Relaxed structures: SrAu2ZnSn

The Zn and Sn atoms of SrAu2ZnSn were arranged in different patterns on the sites that they share. All patterns used one cell of 15 atoms with 6 of these sites, and the atoms and the lattice relaxed.

SrAu2ZnSn (F222), I-4m2 order, relaxed in r2SCAN (VASP):
{"group": "F222", "cell": {"a": 6.279, "b": 6.281, "c": 11.787}, "sites": [["Au", "8g", 0, 0, 0.3833], ["Sn", "4c", 0.25, 0.25, 0.25], ["Sr", "4a", 0, 0, 0], ["Zn", "4d", 0.25, 0.25, 0.75]]}

SrAu2ZnSn (F222), I-4m2 order, relaxed in PBEsol (Quantum ESPRESSO):
{"group": "F222", "cell": {"a": 6.195, "b": 6.204, "c": 11.766}, "sites": [["Au", "8g", 0, 0, 0.3847], ["Sn", "4c", 0.25, 0.25, 0.25], ["Sr", "4a", 0, 0, 0], ["Zn", "4d", 0.25, 0.25, 0.75]]}

SrAu2ZnSn (F222), F222 order, relaxed in PBEsol (Quantum ESPRESSO):
{"group": "F222", "cell": {"a": 6.169, "b": 11.783, "c": 18.664}, "sites": [["Au", "8f", 0, 0.1144, 0.5], ["Au", "16k", 0.0178, 0.1156, 0.1665], ["Sn", "4d", 0.25, 0.25, 0.75], ["Sn", "8h", 0.25, 0.25, 0.5809], ["Sr", "4a", 0, 0, 0], ["Sr", "8g", 0, 0, 0.3327], ["Zn", "4c", 0.25, 0.25, 0.25], ["Zn", "8h", 0.25, 0.25, 0.0864]]}

SrAu2ZnSn (C2), relaxed in PBEsol (Quantum ESPRESSO):
{"group": "C2", "cell": {"a": 6.257, "b": 18.634, "c": 6.613, "beta": 118.11}, "sites": [["Au", "4c", 0.1079, 0.1621, 0.2324], ["Au", "4c", 0.1172, 0.8425, 0.2327], ["Au", "4c", 0.1268, 0.4955, 0.2327], ["Sn", "2b", 0, 0.2518, 0.5], ["Sn", "2b", 0, 0.5782, 0.5], ["Sn", "2b", 0, 0.7537, 0.5], ["Sr", "2a", 0, 0.0002, 0], ["Sr", "2a", 0, 0.334, 0], ["Sr", "2a", 0, 0.6659, 0], ["Zn", "2b", 0, 0.078, 0.5], ["Zn", "2b", 0, 0.4177, 0.5], ["Zn", "2b", 0, 0.9202, 0.5]]}
